Relaxed structures: Cu2NiSnS4

Biaxial strain was applied to Cu2NiSnS4 in the (001) plane. Positive strain is tensile. The atoms and the rest of the lattice relaxed, so that the only stress is the imposed one.

Cu2NiSnS4 (I-4), spin-polarized, relaxed in PBEsol (VASP):
{"group": "I-4", "cell": {"a": 5.254, "c": 10.661}, "sites": [["Cu", "2a", 0, 0, 0], ["Cu", "2c", 0, 0.5, 0.25], ["Ni", "2b", 0, 0, 0.5], ["S", "8g", 0.2259, 0.7389, 0.3863], ["Sn", "2d", 0, 0.5, 0.75]]}

Cu2NiSnS4 (I-4), -0.75% biaxial strain in the (001) plane, spin-polarized, relaxed in PBEsol (VASP):
{"group": "I-4", "cell": {"a": 5.215, "c": 10.773}, "sites": [["Cu", "2a", 0, 0, 0], ["Cu", "2c", 0, 0.5, 0.25], ["Ni", "2b", 0, 0, 0.5], ["S", "8g", 0.2256, 0.7388, 0.386], ["Sn", "2d", 0, 0.5, 0.75]]}

Cu2NiSnS4 (I-4), -1.5% biaxial strain in the (001) plane, spin-polarized, relaxed in PBEsol (VASP):
{"group": "I-4", "cell": {"a": 5.176, "c": 10.883}, "sites": [["Cu", "2a", 0, 0, 0], ["Cu", "2c", 0, 0.5, 0.25], ["Ni", "2b", 0, 0, 0.5], ["S", "8g", 0.2253, 0.7387, 0.3859], ["Sn", "2d", 0, 0.5, 0.75]]}

Cu2NiSnS4 (I-4), -2.25% biaxial strain in the (001) plane, spin-polarized, relaxed in PBEsol (VASP):
{"group": "I-4", "cell": {"a": 5.136, "c": 10.993}, "sites": [["Cu", "2a", 0, 0, 0], ["Cu", "2c", 0, 0.5, 0.25], ["Ni", "2b", 0, 0, 0.5], ["S", "8g", 0.225, 0.7386, 0.3857], ["Sn", "2d", 0, 0.5, 0.75]]}

Cu2NiSnS4 (I-4), -2.25% biaxial strain in the (001) plane, other dimensions held, spin-polarized, relaxed in PBEsol (VASP):
{"group": "I-4", "cell": {"a": 5.136, "c": 10.661}, "sites": [["Cu", "2a", 0, 0, 0], ["Cu", "2c", 0, 0.5, 0.25], ["Ni", "2b", 0, 0, 0.5], ["S", "8g", 0.2252, 0.7377, 0.3861], ["Sn", "2d", 0, 0.5, 0.75]]}
